Relaxed structures: CaCuAl

The outermost plane of Cu on both faces of a (100) film of CaCuAl was replaced by Zn, Ag or Pt. The film has 24 atoms in its cell. They relaxed, at the in-plane lattice that an earlier step gave it.

A (100) film of CaCuAl, about 14 Å thick (on the ordered crystal's own axes), relaxed in PBEsol:
24
Lattice="4.2821 0 0 0 7.7293 0 0 0 26.4429" pbc="T T F"
Cu 1.071 0.529 6.675
Al 3.212 7.265 7.097
Ca 3.212 2.456 7.716
Ca 1.071 5.324 8.201
Al 1.071 0.542 9.087
Cu 3.212 6.794 9.515
Cu 1.071 2.977 9.912
Al 3.212 4.358 10.44
Ca 3.212 1.412 11.299
Ca 1.071 6.412 11.682
Al 1.071 3.441 12.402
Cu 3.212 4.866 12.927
Cu 1.071 1.001 13.516
Al 3.212 7.306 14.041
Ca 3.212 2.547 14.76
Ca 1.071 5.276 15.144
Al 1.071 0.493 16.003
Cu 3.212 6.841 16.531
Cu 1.071 2.929 16.928
Al 3.212 4.406 17.356
Ca 3.212 1.46 18.242
Ca 1.071 6.321 18.727
Al 1.071 3.401 19.346
Cu 3.212 4.394 19.768

A (100) film of CaCuAl, about 14 Å thick (on the ordered crystal's own axes), relaxed in r2SCAN:
24
Lattice="4.2821 0 0 0 7.7293 0 0 0 26.4429" pbc="T T F"
Cu 1.071 0.501 6.583
Al 3.212 7.251 7.017
Ca 3.212 2.451 7.65
Ca 1.071 5.312 8.151
Al 1.071 0.534 9.001
Cu 3.212 6.795 9.449
Cu 1.071 2.964 9.877
Al 3.212 4.364 10.431
Ca 3.212 1.41 11.273
Ca 1.071 6.439 11.666
Al 1.071 3.463 12.369
Cu 3.212 4.892 12.916
Cu 1.071 1.027 13.527
Al 3.212 7.328 14.073
Ca 3.212 2.574 14.777
Ca 1.071 5.274 15.169
Al 1.071 0.499 16.012
Cu 3.212 6.829 16.566
Cu 1.071 2.93 16.994
Al 3.212 4.399 17.442
Ca 3.212 1.448 18.292
Ca 1.071 6.315 18.793
Al 1.071 3.386 19.426
Cu 3.212 4.366 19.86

A (100) film of CaCuAl, about 14 Å thick (on the ordered crystal's own axes), with Zn for the outermost Cu, relaxed in PBEsol:
24
Lattice="4.2821 0 0 0 7.7293 0 0 0 26.0904" pbc="T T F"
Zn 1.071 0.527 6.276
Al 3.212 7.153 6.779
Ca 3.212 2.393 7.59
Ca 1.071 5.286 7.992
Al 1.071 0.54 8.929
Cu 3.212 6.87 9.242
Cu 1.071 2.976 9.734
Al 3.212 4.386 10.239
Ca 3.212 1.445 11.161
Ca 1.071 6.436 11.484
Al 1.071 3.471 12.222
Cu 3.212 4.891 12.729
Cu 1.071 1.026 13.361
Al 3.212 7.335 13.869
Ca 3.212 2.572 14.607
Ca 1.071 5.309 14.93
Al 1.071 0.522 15.852
Cu 3.212 6.841 16.356
Cu 1.071 3.006 16.849
Al 3.212 4.405 17.161
Ca 3.212 1.421 18.098
Ca 1.071 6.258 18.501
Al 1.071 3.289 19.311
Zn 3.212 4.392 19.814

A (100) film of CaCuAl, about 14 Å thick (on the ordered crystal's own axes), with Zn for the outermost Cu, relaxed in r2SCAN:
24
Lattice="4.2821 0 0 0 7.7293 0 0 0 26.0904" pbc="T T F"
Zn 1.071 0.377 6.217
Al 3.212 7.038 6.632
Ca 3.212 2.32 7.511
Ca 1.071 5.263 7.972
Al 1.071 0.545 8.866
Cu 3.212 6.906 9.164
Cu 1.071 2.963 9.714
Al 3.212 4.422 10.247
Ca 3.212 1.485 11.145
Ca 1.071 6.523 11.476
Al 1.071 3.553 12.179
Cu 3.212 4.982 12.721
Cu 1.071 1.118 13.37
Al 3.212 7.418 13.911
Ca 3.212 2.658 14.615
Ca 1.071 5.35 14.945
Al 1.071 0.557 15.843
Cu 3.212 6.827 16.376
Cu 1.071 3.041 16.927
Al 3.212 4.409 17.224
Ca 3.212 1.398 18.119
Ca 1.071 6.185 18.579
Al 1.071 3.173 19.458
Zn 3.212 4.241 19.873

A (100) film of CaCuAl, about 14 Å thick (on the ordered crystal's own axes), with Ag for the outermost Cu, relaxed in PBEsol:
24
Lattice="4.2821 0 0 0 7.7293 0 0 0 26.0904" pbc="T T F"
Ag 1.071 0.624 6.215
Al 3.212 7.21 6.919
Ca 3.212 2.464 7.588
Ca 1.071 5.289 8.048
Al 1.071 0.516 8.889
Cu 3.212 6.795 9.319
Cu 1.071 2.953 9.738
Al 3.212 4.362 10.28
Ca 3.212 1.407 11.114
Ca 1.071 6.421 11.507
Al 1.071 3.451 12.223
Cu 3.212 4.884 12.761
Cu 1.071 1.02 13.329
Al 3.212 7.316 13.867
Ca 3.212 2.556 14.583
Ca 1.071 5.271 14.977
Al 1.071 0.497 15.81
Cu 3.212 6.818 16.353
Cu 1.071 2.93 16.771
Al 3.212 4.381 17.202
Ca 3.212 1.425 18.043
Ca 1.071 6.328 18.503
Al 1.071 3.346 19.171
Ag 3.212 4.489 19.876

A (100) film of CaCuAl, about 14 Å thick (on the ordered crystal's own axes), with Ag for the outermost Cu, relaxed in r2SCAN:
24
Lattice="4.2821 0 0 0 7.7293 0 0 0 26.0904" pbc="T T F"
Ag 1.071 0.603 6.1
Al 3.212 7.199 6.85
Ca 3.212 2.454 7.529
Ca 1.071 5.277 8
Al 1.071 0.504 8.81
Cu 3.212 6.797 9.255
Cu 1.071 2.939 9.701
Al 3.212 4.367 10.272
Ca 3.212 1.405 11.089
Ca 1.071 6.448 11.492
Al 1.071 3.472 12.19
Cu 3.212 4.911 12.75
Cu 1.071 1.046 13.34
Al 3.212 7.336 13.9
Ca 3.212 2.583 14.598
Ca 1.071 5.269 15.001
Al 1.071 0.503 15.819
Cu 3.212 6.803 16.389
Cu 1.071 2.932 16.835
Al 3.212 4.369 17.281
Ca 3.212 1.412 18.09
Ca 1.071 6.319 18.561
Al 1.071 3.335 19.241
Ag 3.212 4.468 19.991

A (100) film of CaCuAl, about 14 Å thick (on the ordered crystal's own axes), with Pt for the outermost Cu, relaxed in PBEsol:
24
Lattice="4.2821 0 0 0 7.7293 0 0 0 26.0904" pbc="T T F"
Al 3.212 7.033 6.145
Pt 1.071 0.209 6.717
Ca 3.212 2.221 7.458
Ca 1.071 5.386 7.943
Al 1.071 0.66 9.084
Cu 3.212 6.988 9.243
Cu 1.071 3.091 9.771
Al 3.212 4.438 10.178
Ca 3.212 1.521 11.214
Ca 1.071 6.448 11.452
Al 1.071 3.506 12.262
Cu 3.212 4.874 12.722
Cu 1.071 1.009 13.369
Al 3.212 7.371 13.829
Ca 3.212 2.583 14.638
Ca 1.071 5.386 14.876
Al 1.071 0.574 15.912
Cu 3.212 6.955 16.319
Cu 1.071 3.123 16.847
Al 3.212 4.525 17.006
Ca 3.212 1.521 18.147
Ca 1.071 6.086 18.633
Pt 3.212 4.073 19.373
Al 1.071 3.168 19.946

A (100) film of CaCuAl, about 14 Å thick (on the ordered crystal's own axes), with Pt for the outermost Cu, relaxed in r2SCAN:
24
Lattice="4.2821 0 0 0 7.7293 0 0 0 26.0904" pbc="T T F"
Al 3.212 7.026 5.968
Pt 1.071 0.142 6.631
Ca 3.212 2.185 7.375
Ca 1.071 5.363 7.89
Al 1.071 0.649 8.999
Cu 3.212 6.992 9.205
Cu 1.071 3.074 9.73
Al 3.212 4.449 10.174
Ca 3.212 1.534 11.189
Ca 1.071 6.492 11.441
Al 1.071 3.549 12.218
Cu 3.212 4.92 12.709
Cu 1.071 1.055 13.381
Al 3.212 7.414 13.872
Ca 3.212 2.627 14.65
Ca 1.071 5.398 14.902
Al 1.071 0.584 15.916
Cu 3.212 6.939 16.36
Cu 1.071 3.128 16.885
Al 3.212 4.514 17.091
Ca 3.212 1.498 18.2
Ca 1.071 6.05 18.716
Pt 3.212 4.007 19.459
Al 1.071 3.161 20.123
